Relaxed structures: WPtS4

Hydrostatic pressure was applied to WPtS4. The atoms and the lattice relaxed at each pressure.

WPtS4 (P2/m), unstable to distortion according to a learned potential, relaxed in vdW-DF-cx (SIESTA):
{"group": "P2/m", "cell": {"a": 5.229, "b": 3.386, "c": 6.197, "beta": 91.71}, "sites": [["Pt", "1f", 0, 0.5, 0.5], ["S", "2m", 0.2519, 0, 0.3275], ["S", "2n", 0.2622, 0.5, 0.8327], ["W", "1a", 0, 0, 0]]}

WPtS4 (P2/m), at 0.5 GPa, relaxed in r2SCAN+rVV10 (our DFT code):
{"group": "P2/m", "cell": {"a": 5.381, "b": 3.406, "c": 6.184, "beta": 91.67}, "sites": [["Pt", "1f", 0, 0.5, 0.5], ["S", "2m", 0.2401, 0, 0.3298], ["S", "2n", 0.2507, 0.5, 0.8318], ["W", "1a", 0, 0, 0]]}

WPtS4 (P2/m), at 0.5 GPa, relaxed in rVV10 (our DFT code):
{"group": "P2/m", "cell": {"a": 5.365, "b": 3.464, "c": 6.295, "beta": 91.61}, "sites": [["Pt", "1f", 0, 0.5, 0.5], ["S", "2m", 0.2443, 0, 0.3282], ["S", "2n", 0.2548, 0.5, 0.8332], ["W", "1a", 0, 0, 0]]}

WPtS4 (P2/m), at 0.5 GPa, relaxed in vdW-DF-cx (SIESTA):
{"group": "P2/m", "cell": {"a": 5.19, "b": 3.38, "c": 6.192, "beta": 91.75}, "sites": [["Pt", "1f", 0, 0.5, 0.5], ["S", "2m", 0.2538, 0, 0.3275], ["S", "2n", 0.2643, 0.5, 0.8328], ["W", "1a", 0, 0, 0]]}

WPtS4 (P2/m), at 1 GPa, relaxed in r2SCAN+rVV10 (our DFT code):
{"group": "P2/m", "cell": {"a": 5.328, "b": 3.401, "c": 6.182, "beta": 91.66}, "sites": [["Pt", "1f", 0, 0.5, 0.5], ["S", "2m", 0.2424, 0, 0.3296], ["S", "2n", 0.2531, 0.5, 0.8317], ["W", "1a", 0, 0, 0]]}

WPtS4 (P2/m), at 1 GPa, relaxed in rVV10 (our DFT code):
{"group": "P2/m", "cell": {"a": 5.321, "b": 3.458, "c": 6.291, "beta": 91.62}, "sites": [["Pt", "1f", 0, 0.5, 0.5], ["S", "2m", 0.2463, 0, 0.3281], ["S", "2n", 0.2569, 0.5, 0.8332], ["W", "1a", 0, 0, 0]]}

WPtS4 (P2/m), at 1 GPa, relaxed in vdW-DF-cx (SIESTA):
{"group": "P2/m", "cell": {"a": 5.154, "b": 3.375, "c": 6.19, "beta": 91.74}, "sites": [["Pt", "1f", 0, 0.5, 0.5], ["S", "2m", 0.2555, 0, 0.3274], ["S", "2n", 0.2661, 0.5, 0.8327], ["W", "1a", 0, 0, 0]]}

WPtS4 (P2/m), at 1.5 GPa, relaxed in r2SCAN+rVV10 (our DFT code):
{"group": "P2/m", "cell": {"a": 5.282, "b": 3.396, "c": 6.179, "beta": 91.65}, "sites": [["Pt", "1f", 0, 0.5, 0.5], ["S", "2m", 0.2444, 0, 0.3295], ["S", "2n", 0.2553, 0.5, 0.8317], ["W", "1a", 0, 0, 0]]}

WPtS4 (P2/m), at 1.5 GPa, relaxed in rVV10 (our DFT code):
{"group": "P2/m", "cell": {"a": 5.28, "b": 3.453, "c": 6.286, "beta": 91.64}, "sites": [["Pt", "1f", 0, 0.5, 0.5], ["S", "2m", 0.2481, 0, 0.3281], ["S", "2n", 0.2587, 0.5, 0.8332], ["W", "1a", 0, 0, 0]]}

WPtS4 (P2/m), at 1.5 GPa, relaxed in vdW-DF-cx (SIESTA):
{"group": "P2/m", "cell": {"a": 5.125, "b": 3.369, "c": 6.187, "beta": 91.79}, "sites": [["Pt", "1f", 0, 0.5, 0.5], ["S", "2m", 0.2569, 0, 0.3275], ["S", "2n", 0.2676, 0.5, 0.8328], ["W", "1a", 0, 0, 0]]}
